Relaxed structures: Ta5NbC3

The amount of V in Ta5NbC3 was varied, by putting it in place of one Ta atom (site 1 of 5) in cells of 36, 18 and 9 atoms. In each cell the atoms and the lattice relaxed.

V substituting for Ta (site 1 of 5) in Ta5NbC3 (Cm), 5% V, relaxed in r2SCAN:
36
Lattice="6.2126 -4.9395 0.0004 6.2068 4.9322 0.0018 -4.6558 0.0068 8.0733" pbc="T T T"
C 0.002 0.003 0.015
C 3.104 0.004 0.009
C 6.208 0.001 0.014
C 9.315 -0.028 0.042
Ta 4.657 -3.694 0.905
Ta 7.768 1.242 0.905
Ta 1.563 1.27 0.908
Ta 4.65 1.267 0.908
Ta 3.104 -1.256 1.795
Ta 6.224 -1.26 1.796
V 9.313 -1.171 1.796
Ta 6.191 3.675 1.799
C 1.549 0.001 2.691
C 4.662 -0.001 2.692
C 7.788 -0.028 2.678
C 10.841 -0.031 2.679
Ta 3.108 -3.698 3.578
Ta -0.009 1.245 3.584
Ta 6.221 1.242 3.587
Ta 3.108 1.268 3.577
Ta 7.766 -1.263 4.469
Ta 1.554 -1.248 4.484
Ta 4.657 -1.249 4.485
Ta 4.647 3.673 4.469
C -0.003 -0.012 5.37
C 3.106 -0.005 5.373
C 6.216 -0.018 5.378
C 3.101 4.923 5.369
Nb 1.558 -3.684 6.278
Nb 4.661 1.25 6.285
Nb -1.552 1.252 6.271
Nb 1.555 1.255 6.277
Ta 0.001 -1.231 7.18
Ta 3.114 -1.24 7.191
Ta 6.202 -1.244 7.194
Ta 3.1 3.704 7.18

V substituting for Ta (site 1 of 5) in Ta5NbC3 (Cm), 5% V, relaxed in PBEsol:
36
Lattice="6.1767 -4.9139 -0.0014 6.1758 4.9127 0.0018 -4.6319 0.006 8.0309" pbc="T T T"
C 0.003 0.004 0.013
C 3.088 0.007 0.006
C 6.173 0.005 0.011
C 9.265 -0.023 0.04
Ta 4.629 -3.676 0.897
Ta 7.724 1.239 0.897
Ta 1.553 1.263 0.902
Ta 4.623 1.261 0.902
Ta 3.089 -1.245 1.785
Ta 6.192 -1.248 1.786
V 9.264 -1.149 1.786
Ta 6.161 3.665 1.79
C 1.54 0.003 2.676
C 4.637 0.002 2.677
C 7.747 -0.024 2.662
C 10.78 -0.025 2.662
Ta 3.087 -3.68 3.558
Ta -0.013 1.237 3.563
Ta 6.189 1.236 3.567
Ta 3.089 1.262 3.558
Ta 7.726 -1.251 4.446
Ta 4.625 3.66 4.447
Ta 1.546 -1.238 4.46
Ta 4.633 -1.238 4.462
C -0.004 -0.009 5.343
C 3.089 0 5.345
C 3.086 4.906 5.343
C 6.182 -0.012 5.351
Nb 1.546 -3.672 6.243
Nb -1.546 1.24 6.236
Nb 1.543 1.245 6.242
Nb 4.634 1.24 6.252
Ta 0.001 -1.223 7.143
Ta 3.086 3.691 7.143
Ta 3.097 -1.23 7.153
Ta 6.169 -1.233 7.156

V substituting for Ta (site 1 of 5) in Ta5NbC3 (Cm), 10% V, relaxed in r2SCAN:
18
Lattice="3.0963 -4.9224 0.0003 3.099 4.9241 -0.0007 1.5484 0.0025 8.0477" pbc="T T T"
C 3.095 -4.918 0.012
C 3.098 -0.009 0.047
Ta 1.544 1.262 0.909
Ta 4.651 1.262 0.908
V 3.098 -1.154 1.787
Ta 3.099 3.665 1.792
C 1.571 -0.023 2.667
C 4.624 -0.023 2.665
Ta 3.096 -3.668 3.555
Ta 3.098 1.234 3.572
Ta 4.643 -1.254 4.451
Ta 4.651 3.665 4.454
C 6.194 -0.014 5.348
C 3.098 -0.017 5.357
Nb 4.643 -3.677 6.252
Nb 4.647 1.247 6.262
Ta 3.108 -1.232 7.173
Ta 6.185 -1.234 7.169

V substituting for Ta (site 1 of 5) in Ta5NbC3 (Cm), 10% V, relaxed in PBEsol:
18
Lattice="3.0808 -4.9014 0.0036 3.0817 4.902 -0.0036 1.5406 -0.0029 8.0026" pbc="T T T"
C 3.08 -4.895 0.013
C 3.082 -0.008 0.047
Ta 1.536 1.255 0.905
Ta 4.627 1.256 0.903
V 3.082 -1.141 1.775
Ta 3.081 3.649 1.777
C 4.598 -0.025 2.649
C 1.564 -0.025 2.651
Ta 3.081 -3.66 3.539
Ta 3.082 1.224 3.555
Ta 4.617 -1.252 4.425
Ta 4.626 3.645 4.425
C 3.082 -0.019 5.33
C 6.161 -0.018 5.32
Nb 4.62 -3.671 6.22
Nb 4.623 1.232 6.23
Ta 3.091 -1.231 7.132
Ta 6.152 -1.234 7.128

V substituting for Ta (site 1 of 5) in Ta5NbC3 (Cm), 20% V, relaxed in r2SCAN:
9
Lattice="-3.0899 0 0 0 -4.8932 0.0196 1.5449 -0.0291 7.9801" pbc="T T T"
C 0 -4.892 0.071
Ta -1.545 -3.614 0.941
V 0 -1.166 1.768
C -1.545 -0.059 2.624
Ta 0 -3.684 3.545
Ta -1.545 -1.287 4.389
C 0 -0.053 5.307
Nb -1.545 -3.681 6.227
Ta 0 -1.254 7.127

V substituting for Ta (site 1 of 5) in Ta5NbC3 (Cm), 20% V, relaxed in PBEsol:
9
Lattice="-3.0733 0 0 0 -4.8708 0.0238 1.5366 -0.0359 7.9332" pbc="T T T"
C 0 -4.866 0.074
Ta -1.537 -3.596 0.939
V 0 -1.152 1.757
C -1.537 -0.061 2.605
Ta 0 -3.676 3.53
Ta -1.537 -1.287 4.363
C 0 -0.059 5.279
Nb -1.537 -3.677 6.194
Ta 0 -1.254 7.087
